Relaxed structures: BaMg

In BaMg, a fraction x of the Mg atoms was replaced by Cd. Every composition used one cell of 8 atoms with 4 of these sites, and the atoms and the lattice relaxed.

BaMg (Pmma), relaxed in PBEsol (our DFT code):
{"group": "Pmma", "cell": {"a": 6.058, "b": 4.284, "c": 6.058}, "sites": [["Ba", "2f", 0.25, 0.5, 0.7504], ["Mg", "2e", 0.25, 0, 0.2506]]}

BaMg (Pmma), relaxed in BEEF-vdW (VASP):
{"group": "Pmma", "cell": {"a": 6.159, "b": 4.358, "c": 6.158}, "sites": [["Ba", "2e", 0.25, 0, 0.7499], ["Mg", "2f", 0.25, 0.5, 0.2498]]}

BaMg (started in Pmma), relaxed in HSE06 (our DFT code):
{"group": "Pm-3m", "cell": {"a": 4.394}, "sites": [["Ba", "1a", 0, 0, 0], ["Mg", "1b", 0.5, 0.5, 0.5]]}

Ba4Mg3Cd (Im-3m), relaxed in BEEF-vdW (VASP):
{"group": "Im-3m", "cell": {"a": 8.677}, "sites": [["Ba", "8c", 0.25, 0.25, 0.25], ["Cd", "2a", 0, 0, 0], ["Mg", "6b", 0, 0, 0.5]]}

Ba4Mg3Cd (Im-3m), relaxed in HSE06 (our DFT code):
{"group": "Im-3m", "cell": {"a": 8.726}, "sites": [["Ba", "8c", 0.25, 0.25, 0.25], ["Cd", "2a", 0, 0, 0], ["Mg", "6b", 0, 0, 0.5]]}

Ba2MgCd (P4/mmm), relaxed in BEEF-vdW (VASP):
{"group": "P4/mmm", "cell": {"a": 6.123, "c": 4.304}, "sites": [["Ba", "2e", 0, 0.5, 0.5], ["Cd", "1c", 0.5, 0.5, 0], ["Mg", "1a", 0, 0, 0]]}

Ba2MgCd (P4/mmm), relaxed in r2SCAN (our DFT code):
{"group": "P4/mmm", "cell": {"a": 6.084, "c": 4.301}, "sites": [["Ba", "2e", 0, 0.5, 0.5], ["Cd", "1c", 0.5, 0.5, 0], ["Mg", "1a", 0, 0, 0]]}

Ba2MgCd (P4/mmm), relaxed in HSE06 (our DFT code):
{"group": "P4/mmm", "cell": {"a": 6.128, "c": 4.335}, "sites": [["Ba", "2e", 0, 0.5, 0.5], ["Cd", "1c", 0.5, 0.5, 0], ["Mg", "1a", 0, 0, 0]]}

Ba4MgCd3 (Im-3m), relaxed in BEEF-vdW (VASP):
{"group": "Im-3m", "cell": {"a": 8.61}, "sites": [["Ba", "8c", 0.25, 0.25, 0.25], ["Cd", "6b", 0, 0, 0.5], ["Mg", "2a", 0, 0, 0]]}

Ba4MgCd3 (Im-3m), relaxed in r2SCAN (our DFT code):
{"group": "Im-3m", "cell": {"a": 8.533}, "sites": [["Ba", "8c", 0.25, 0.25, 0.25], ["Cd", "6b", 0, 0, 0.5], ["Mg", "2a", 0, 0, 0]]}

Ba4MgCd3 (Im-3m), relaxed in HSE06 (our DFT code):
{"group": "Im-3m", "cell": {"a": 8.614}, "sites": [["Ba", "8c", 0.25, 0.25, 0.25], ["Cd", "6b", 0, 0, 0.5], ["Mg", "2a", 0, 0, 0]]}

BaCd (Pmma), relaxed in PBEsol (our DFT code):
{"group": "Pmma", "cell": {"a": 5.867, "b": 4.148, "c": 5.867}, "sites": [["Ba", "2e", 0.25, 0, 0.7502], ["Cd", "2f", 0.25, 0.5, 0.2503]]}

BaCd (started in Pmma), relaxed in BEEF-vdW (VASP):
{"group": "Pm-3m", "cell": {"a": 4.29}, "sites": [["Ba", "1a", 0, 0, 0], ["Cd", "1b", 0.5, 0.5, 0.5]]}

BaCd (Pmma), relaxed in r2SCAN (our DFT code):
{"group": "Pmma", "cell": {"a": 5.99, "b": 4.236, "c": 5.99}, "sites": [["Ba", "2f", 0.25, 0.5, 0.75], ["Cd", "2e", 0.25, 0, 0.25]]}

BaCd (started in Pmma), relaxed in HSE06 (our DFT code):
{"group": "Pm-3m", "cell": {"a": 4.285}, "sites": [["Ba", "1a", 0, 0, 0], ["Cd", "1b", 0.5, 0.5, 0.5]]}
